Relaxed structures: Rb2CdSn

In Rb2CdSn, a fraction x of the Cd atoms was replaced by Ca. Every composition used one cell of 8 atoms with 2 of these sites, and the atoms and the lattice relaxed.

Rb2CdSn (Cmcm), relaxed in PBEsol (VASP):
{"group": "Cmcm", "cell": {"a": 11.277, "b": 8.614, "c": 6.627}, "sites": [["Cd", "4a", 0, 0, 0], ["Rb", "8g", 0.1712, 0.3543, 0.25], ["Sn", "4c", 0, 0.2574, 0.75]]}

Rb2CdSn (Cmcm), relaxed in SG4 (VASP):
{"group": "Cmcm", "cell": {"a": 11.334, "b": 8.648, "c": 6.63}, "sites": [["Cd", "4a", 0, 0, 0], ["Rb", "8g", 0.1714, 0.3547, 0.25], ["Sn", "4c", 0, 0.2573, 0.75]]}

Rb2CdSn (Cmcm), relaxed in optB88-vdW (SIESTA):
{"group": "Cmcm", "cell": {"a": 11.126, "b": 8.665, "c": 6.621}, "sites": [["Cd", "4a", 0, 0, 0], ["Rb", "8g", 0.1739, 0.3534, 0.25], ["Sn", "4c", 0, 0.265, 0.75]]}

Rb4CaCdSn2 (C2/m), relaxed in PBEsol (VASP):
{"group": "C2/m", "cell": {"a": 9.332, "b": 11.425, "c": 6.592, "beta": 93.68}, "sites": [["Ca", "2a", 0, 0, 0], ["Cd", "2c", 0, 0, 0.5], ["Rb", "8j", 0.132, 0.3286, 0.742], ["Sn", "4i", 0.2397, 0.5, 0.2692]]}

Rb4CaCdSn2 (C2/m), relaxed in SG4 (VASP):
{"group": "C2/m", "cell": {"a": 9.348, "b": 11.486, "c": 6.631, "beta": 93.61}, "sites": [["Ca", "2a", 0, 0, 0], ["Cd", "2c", 0, 0, 0.5], ["Rb", "8j", 0.1322, 0.3283, 0.742], ["Sn", "4i", 0.2397, 0.5, 0.2701]]}

Rb4CaCdSn2 (C2/m), relaxed in optB88-vdW (SIESTA):
{"group": "C2/m", "cell": {"a": 9.251, "b": 11.308, "c": 6.647, "beta": 93.2}, "sites": [["Ca", "2a", 0, 0, 0], ["Cd", "2c", 0, 0, 0.5], ["Rb", "8j", 0.1347, 0.3267, 0.74], ["Sn", "4i", 0.233, 0.5, 0.2632]]}

Rb2CaSn (Cmcm), relaxed in PBEsol (VASP):
{"group": "Cmcm", "cell": {"a": 11.557, "b": 9.402, "c": 7.283}, "sites": [["Ca", "4a", 0, 0, 0], ["Rb", "8g", 0.1693, 0.3723, 0.25], ["Sn", "4c", 0, 0.2653, 0.75]]}

Rb2CaSn (Cmcm), relaxed in SG4 (VASP):
{"group": "Cmcm", "cell": {"a": 11.629, "b": 9.439, "c": 7.32}, "sites": [["Ca", "4a", 0, 0, 0], ["Rb", "8g", 0.1699, 0.3723, 0.25], ["Sn", "4c", 0, 0.2654, 0.75]]}

Rb2CaSn (Cmcm), relaxed in optB88-vdW (SIESTA):
{"group": "Cmcm", "cell": {"a": 11.47, "b": 9.409, "c": 7.215}, "sites": [["Ca", "4a", 0, 0, 0], ["Rb", "8g", 0.1705, 0.3684, 0.25], ["Sn", "4c", 0, 0.2695, 0.75]]}
